Relaxed structures: CaVCrB6

Biaxial strain was applied to CaVCrB6 in the (001) plane. Positive strain is tensile. Indices refer to the conventional cell of the ordered crystal (Imm2). The atoms and the rest of the lattice relaxed, so that the only stress is the imposed one.

CaVCrB6 (Imm2), relaxed in HSE12s:
{"group": "Imm2", "cell": {"a": 3.025, "b": 6.63, "c": 8.254}, "sites": [["B", "4d", 0, 0.1344, 0.5021], ["B", "4d", 0, 0.2288, 0.6994], ["B", "4d", 0, 0.2363, 0.3005], ["Ca", "2a", 0, 0, 0.9963], ["Cr", "2b", 0, 0.5, 0.1568], ["V", "2b", 0, 0.5, 0.8429]]}

CaVCrB6 (Imm2), -1.6% biaxial strain in the (001) plane, relaxed in r2SCAN:
{"group": "Imm2", "cell": {"a": 3.004, "b": 6.579, "c": 8.348}, "sites": [["B", "4d", 0, 0.1378, 0.5019], ["B", "4d", 0, 0.2321, 0.6979], ["B", "4d", 0, 0.2382, 0.3014], ["Ca", "2a", 0, 0, 0.9981], ["Cr", "2b", 0, 0.5, 0.1558], ["V", "2b", 0, 0.5, 0.8436]]}

CaVCrB6 (Imm2), -1.6% biaxial strain in the (001) plane, relaxed in PBEsol:
{"group": "Imm2", "cell": {"a": 2.987, "b": 6.547, "c": 8.328}, "sites": [["B", "4d", 0, 0.1382, 0.5017], ["B", "4d", 0, 0.2322, 0.6978], ["B", "4d", 0, 0.2387, 0.3018], ["Ca", "2a", 0, 0, 0.9984], ["Cr", "2b", 0, 0.5, 0.1557], ["V", "2b", 0, 0.5, 0.8433]]}

CaVCrB6 (Imm2), -1.6% biaxial strain in the (001) plane, relaxed in HSE06:
{"group": "Imm2", "cell": {"a": 2.986, "b": 6.543, "c": 8.335}, "sites": [["B", "4d", 0, 0.1369, 0.5021], ["B", "4d", 0, 0.2309, 0.6983], ["B", "4d", 0, 0.2377, 0.3011], ["Ca", "2a", 0, 0, 0.9973], ["Cr", "2b", 0, 0.5, 0.1559], ["V", "2b", 0, 0.5, 0.8436]]}

CaVCrB6 (Imm2), -1.6% biaxial strain in the (001) plane, relaxed in HSE12s:
{"group": "Imm2", "cell": {"a": 2.977, "b": 6.523, "c": 8.326}, "sites": [["B", "4d", 0, 0.1366, 0.5022], ["B", "4d", 0, 0.2298, 0.6987], ["B", "4d", 0, 0.2373, 0.3009], ["Ca", "2a", 0, 0, 0.9968], ["Cr", "2b", 0, 0.5, 0.1555], ["V", "2b", 0, 0.5, 0.844]]}

CaVCrB6 (Imm2), -0.8% biaxial strain in the (001) plane, relaxed in r2SCAN:
{"group": "Imm2", "cell": {"a": 3.029, "b": 6.633, "c": 8.312}, "sites": [["B", "4d", 0, 0.1366, 0.5019], ["B", "4d", 0, 0.2316, 0.6982], ["B", "4d", 0, 0.2377, 0.3012], ["Ca", "2a", 0, 0, 0.998], ["Cr", "2b", 0, 0.5, 0.1564], ["V", "2b", 0, 0.5, 0.843]]}

CaVCrB6 (Imm2), -0.8% biaxial strain in the (001) plane, relaxed in PBEsol:
{"group": "Imm2", "cell": {"a": 3.011, "b": 6.6, "c": 8.29}, "sites": [["B", "4d", 0, 0.1369, 0.5016], ["B", "4d", 0, 0.2316, 0.6982], ["B", "4d", 0, 0.238, 0.3015], ["Ca", "2a", 0, 0, 0.9982], ["Cr", "2b", 0, 0.5, 0.1563], ["V", "2b", 0, 0.5, 0.8427]]}

CaVCrB6 (Imm2), -0.8% biaxial strain in the (001) plane, relaxed in HSE06:
{"group": "Imm2", "cell": {"a": 3.01, "b": 6.596, "c": 8.298}, "sites": [["B", "4d", 0, 0.1358, 0.5021], ["B", "4d", 0, 0.2303, 0.6987], ["B", "4d", 0, 0.2371, 0.3009], ["Ca", "2a", 0, 0, 0.9971], ["Cr", "2b", 0, 0.5, 0.1565], ["V", "2b", 0, 0.5, 0.843]]}

CaVCrB6 (Imm2), -0.8% biaxial strain in the (001) plane, relaxed in HSE12s:
{"group": "Imm2", "cell": {"a": 3.001, "b": 6.576, "c": 8.289}, "sites": [["B", "4d", 0, 0.1355, 0.5021], ["B", "4d", 0, 0.2293, 0.6991], ["B", "4d", 0, 0.2367, 0.3007], ["Ca", "2a", 0, 0, 0.9966], ["Cr", "2b", 0, 0.5, 0.1561], ["V", "2b", 0, 0.5, 0.8434]]}

CaVCrB6 (Imm2), +0.8% biaxial strain in the (001) plane, relaxed in r2SCAN:
{"group": "Imm2", "cell": {"a": 3.077, "b": 6.74, "c": 8.242}, "sites": [["B", "4d", 0, 0.1343, 0.5018], ["B", "4d", 0, 0.2309, 0.6987], ["B", "4d", 0, 0.2367, 0.3008], ["Ca", "2a", 0, 0, 0.9978], ["Cr", "2b", 0, 0.5, 0.1576], ["V", "2b", 0, 0.5, 0.8419]]}

CaVCrB6 (Imm2), +0.8% biaxial strain in the (001) plane, relaxed in PBEsol:
{"group": "Imm2", "cell": {"a": 3.06, "b": 6.706, "c": 8.217}, "sites": [["B", "4d", 0, 0.1344, 0.5016], ["B", "4d", 0, 0.2307, 0.6988], ["B", "4d", 0, 0.2368, 0.301], ["Ca", "2a", 0, 0, 0.998], ["Cr", "2b", 0, 0.5, 0.1576], ["V", "2b", 0, 0.5, 0.8416]]}

CaVCrB6 (Imm2), +0.8% biaxial strain in the (001) plane, relaxed in HSE06:
{"group": "Imm2", "cell": {"a": 3.058, "b": 6.702, "c": 8.228}, "sites": [["B", "4d", 0, 0.1334, 0.502], ["B", "4d", 0, 0.2295, 0.6992], ["B", "4d", 0, 0.2362, 0.3005], ["Ca", "2a", 0, 0, 0.9969], ["Cr", "2b", 0, 0.5, 0.1577], ["V", "2b", 0, 0.5, 0.8419]]}

CaVCrB6 (Imm2), +0.8% biaxial strain in the (001) plane, relaxed in HSE12s:
{"group": "Imm2", "cell": {"a": 3.05, "b": 6.682, "c": 8.22}, "sites": [["B", "4d", 0, 0.1332, 0.502], ["B", "4d", 0, 0.2285, 0.6996], ["B", "4d", 0, 0.2358, 0.3004], ["Ca", "2a", 0, 0, 0.9962], ["Cr", "2b", 0, 0.5, 0.1573], ["V", "2b", 0, 0.5, 0.8424]]}

CaVCrB6 (Imm2), +1.6% biaxial strain in the (001) plane, relaxed in r2SCAN:
{"group": "Imm2", "cell": {"a": 3.102, "b": 6.793, "c": 8.208}, "sites": [["B", "4d", 0, 0.1331, 0.5018], ["B", "4d", 0, 0.2306, 0.6989], ["B", "4d", 0, 0.2363, 0.3007], ["Ca", "2a", 0, 0, 0.9977], ["Cr", "2b", 0, 0.5, 0.1581], ["V", "2b", 0, 0.5, 0.8415]]}

CaVCrB6 (Imm2), +1.6% biaxial strain in the (001) plane, relaxed in PBEsol:
{"group": "Imm2", "cell": {"a": 3.084, "b": 6.76, "c": 8.181}, "sites": [["B", "4d", 0, 0.1331, 0.5016], ["B", "4d", 0, 0.2303, 0.6991], ["B", "4d", 0, 0.2363, 0.3007], ["Ca", "2a", 0, 0, 0.9979], ["Cr", "2b", 0, 0.5, 0.1582], ["V", "2b", 0, 0.5, 0.841]]}

CaVCrB6 (Imm2), +1.6% biaxial strain in the (001) plane, relaxed in HSE06:
{"group": "Imm2", "cell": {"a": 3.083, "b": 6.755, "c": 8.195}, "sites": [["B", "4d", 0, 0.1323, 0.502], ["B", "4d", 0, 0.2292, 0.6995], ["B", "4d", 0, 0.2358, 0.3003], ["Ca", "2a", 0, 0, 0.9968], ["Cr", "2b", 0, 0.5, 0.1582], ["V", "2b", 0, 0.5, 0.8414]]}

CaVCrB6 (Imm2), +1.6% biaxial strain in the (001) plane, relaxed in HSE12s:
{"group": "Imm2", "cell": {"a": 3.074, "b": 6.735, "c": 8.186}, "sites": [["B", "4d", 0, 0.1321, 0.502], ["B", "4d", 0, 0.2281, 0.6999], ["B", "4d", 0, 0.2355, 0.3002], ["Ca", "2a", 0, 0, 0.996], ["Cr", "2b", 0, 0.5, 0.1579], ["V", "2b", 0, 0.5, 0.8419]]}

CaVCrB6 (Imm2), +1.6% biaxial strain in the (001) plane, other dimensions held, relaxed in r2SCAN:
{"group": "Imm2", "cell": {"a": 3.102, "b": 6.793, "c": 8.277}, "sites": [["B", "4d", 0, 0.1334, 0.5019], ["B", "4d", 0, 0.2306, 0.6988], ["B", "4d", 0, 0.2363, 0.3006], ["Ca", "2a", 0, 0, 0.9977], ["Cr", "2b", 0, 0.5, 0.1576], ["V", "2b", 0, 0.5, 0.842]]}

CaVCrB6 (Imm2), +1.6% biaxial strain in the (001) plane, other dimensions held, relaxed in PBEsol:
{"group": "Imm2", "cell": {"a": 3.084, "b": 6.76, "c": 8.253}, "sites": [["B", "4d", 0, 0.1334, 0.5017], ["B", "4d", 0, 0.2304, 0.699], ["B", "4d", 0, 0.2363, 0.3007], ["Ca", "2a", 0, 0, 0.9979], ["Cr", "2b", 0, 0.5, 0.1577], ["V", "2b", 0, 0.5, 0.8416]]}

CaVCrB6 (Imm2), +1.6% biaxial strain in the (001) plane, other dimensions held, relaxed in HSE06:
{"group": "Imm2", "cell": {"a": 3.083, "b": 6.755, "c": 8.262}, "sites": [["B", "4d", 0, 0.1325, 0.5021], ["B", "4d", 0, 0.2292, 0.6994], ["B", "4d", 0, 0.2357, 0.3002], ["Ca", "2a", 0, 0, 0.9967], ["Cr", "2b", 0, 0.5, 0.1578], ["V", "2b", 0, 0.5, 0.842]]}

CaVCrB6 (Imm2), +1.6% biaxial strain in the (001) plane, other dimensions held, relaxed in HSE12s:
{"group": "Imm2", "cell": {"a": 3.074, "b": 6.735, "c": 8.254}, "sites": [["B", "4d", 0, 0.1323, 0.5021], ["B", "4d", 0, 0.2281, 0.6999], ["B", "4d", 0, 0.2354, 0.3001], ["Ca", "2a", 0, 0, 0.9959], ["Cr", "2b", 0, 0.5, 0.1574], ["V", "2b", 0, 0.5, 0.8425]]}
